Relaxed structures: MnFe2Ni3

Films of MnFe2Ni3 were cut with (100) or (101) faces. Each has the bulk's composition, and bare surfaces. Indices refer to the conventional cell of the ordered crystal (P4/nmm). On the tetragonal axes of the simpler crystal in which Mn and Fe aren't told apart, (100) is of the type {110} and (101) is of the type {332}. The in-plane lattice was held at the bulk's, and all atoms relaxed.

MnFe2Ni3 (P4/nmm), spin-polarized, relaxed in r2SCAN (doubtful):
{"group": "P4/nmm", "origin": 2, "cell": {"a": 3.712, "c": 10.132}, "sites": [["Fe", "2c", 0.25, 0.25, 0.0015], ["Fe", "2c", 0.25, 0.25, 0.6662], ["Mn", "2c", 0.25, 0.25, 0.332], ["Ni", "2b", 0.25, 0.75, 0.5], ["Ni", "4f", 0.25, 0.75, 0.1664]]}

The (100) surface of MnFe2Ni3 (P4/nmm), 10.4 Å film, spin-polarized, relaxed in PBEsol:
36
Lattice="3.4824 0 0 0 10.6126 0 0 0 21.7062" pbc="T T F"
Mn 1.741 7.06 6.255
Fe 1.741 3.515 6.404
Fe 1.741 0.024 6.477
Ni 0 1.791 6.535
Ni 0 5.234 6.521
Ni 0 8.88 6.529
Fe 0 0.012 8.21
Ni 1.741 1.779 8.227
Ni 1.741 5.304 8.204
Fe 0 7.069 8.182
Ni 1.741 8.829 8.201
Mn 0 3.531 8.262
Ni 0 1.752 9.989
Fe 1.741 3.543 9.999
Ni 0 5.316 9.974
Mn 1.741 7.077 9.983
Ni 0 8.849 9.963
Fe 1.741 10.605 9.964
Fe 0 0.008 11.742
Ni 1.741 1.763 11.744
Mn 0 3.536 11.723
Ni 1.741 5.297 11.732
Fe 0 7.07 11.708
Ni 1.741 8.86 11.717
Mn 1.741 7.081 13.444
Ni 0 1.783 13.505
Fe 1.741 3.544 13.525
Ni 0 5.308 13.502
Ni 0 8.833 13.479
Fe 1.741 10.6 13.496
Ni 1.741 1.732 15.177
Ni 1.741 5.379 15.185
Ni 1.741 8.822 15.172
Fe 0 10.589 15.23
Fe 0 7.098 15.303
Mn 0 3.552 15.452

The (100) surface of MnFe2Ni3 (P4/nmm), 10.4 Å film, spin-polarized, relaxed in r2SCAN:
36
Lattice="3.7124 0 0 0 10.1309 0 0 0 21.7062" pbc="T T F"
Mn 1.856 6.858 5.962
Fe 1.856 3.231 6.095
Fe 1.856 0.05 6.281
Ni 0 4.947 6.258
Ni 0 1.574 6.393
Ni 0 8.64 6.418
Fe 0 6.741 7.922
Mn 0 3.37 8.028
Ni 1.856 5.075 7.966
Ni 1.856 1.696 8.146
Ni 1.856 8.442 8.096
Fe 0 0.024 8.265
Fe 1.856 3.435 9.917
Ni 0 5.064 9.891
Mn 1.856 6.706 9.868
Ni 0 8.351 9.923
Ni 0 1.778 9.967
Fe 1.856 10.112 10.008
Fe 0 0.019 11.698
Ni 1.856 8.353 11.739
Ni 1.856 1.78 11.783
Mn 0 3.424 11.838
Ni 1.856 5.067 11.815
Fe 0 6.696 11.79
Fe 1.856 10.107 13.441
Ni 0 1.689 13.61
Ni 0 8.435 13.56
Ni 0 5.056 13.74
Mn 1.856 6.761 13.678
Fe 1.856 3.39 13.784
Ni 1.856 1.491 15.289
Ni 1.856 8.557 15.313
Ni 1.856 5.183 15.448
Fe 0 10.081 15.425
Fe 0 6.9 15.611
Mn 0 3.273 15.744

The (101) surface of MnFe2Ni3 (P4/nmm), 9.9 Å film, spin-polarized, relaxed in PBEsol:
36
Lattice="11.1693 0 0 0 3.4824 0 0 0 22.375" pbc="T T F"
Fe 2.926 0 6.543
Ni 8.605 0 6.556
Ni 4.445 1.741 7.082
Fe 10.187 1.741 7.093
Mn 6.24 0 7.338
Ni 0.639 0 7.577
Mn 2.243 1.741 8.138
Ni 7.895 1.741 8.093
Ni 3.987 0 8.699
Fe 9.558 0 8.708
Fe 5.66 1.741 9.215
Ni 0.056 1.741 9.262
Fe 1.745 0 9.812
Ni 7.314 0 9.761
Ni 3.43 1.741 10.353
Fe 9.005 1.741 10.359
Mn 5.091 0 10.921
Ni 10.674 0 10.927
Ni 6.778 1.741 11.448
Mn 1.192 1.741 11.454
Ni 2.853 0 12.022
Fe 8.447 0 12.016
Fe 4.538 1.741 12.563
Ni 10.138 1.741 12.614
Ni 6.227 0 13.113
Fe 0.623 0 13.16
Ni 2.296 1.741 13.676
Fe 7.894 1.741 13.667
Mn 4.04 0 14.237
Ni 9.557 0 14.282
Ni 5.644 1.741 14.798
Mn 0.043 1.741 15.037
Ni 1.838 0 15.293
Fe 7.266 0 15.283
Fe 3.357 1.741 15.832
Ni 8.847 1.741 15.819

The (101) surface of MnFe2Ni3 (P4/nmm), 9.9 Å film, spin-polarized, relaxed in r2SCAN:
36
Lattice="10.7834 0 0 0 3.7124 0 0 0 22.375" pbc="T T F"
Fe 3.31 0 6.27
Ni 8.809 0 6.561
Ni 4.58 1.856 6.898
Fe 10.2 1.856 6.976
Mn 6.315 0 7.063
Ni 0.75 0 7.545
Mn 2.311 1.856 7.823
Ni 7.817 1.856 7.976
Ni 4.078 0 8.529
Fe 9.356 0 8.769
Fe 5.621 1.856 9.039
Ni 0.19 1.856 9.254
Ni 7.066 0 9.642
Fe 1.84 0 9.709
Ni 3.371 1.856 10.267
Fe 8.727 1.856 10.409
Mn 4.891 0 10.868
Ni 10.408 0 10.989
Ni 6.441 1.856 11.386
Mn 1.174 1.856 11.507
Fe 8.122 0 11.966
Ni 2.695 0 12.108
Fe 4.226 1.856 12.666
Ni 9.783 1.856 12.733
Ni 5.876 0 13.121
Fe 0.445 0 13.336
Fe 7.494 1.856 13.606
Ni 1.988 1.856 13.846
Ni 9.032 0 14.399
Mn 3.755 0 14.552
Ni 5.316 1.856 14.83
Mn 10.535 1.856 15.312
Fe 6.649 0 15.399
Ni 1.486 0 15.477
Ni 8.04 1.856 15.814
Fe 2.756 1.856 16.105
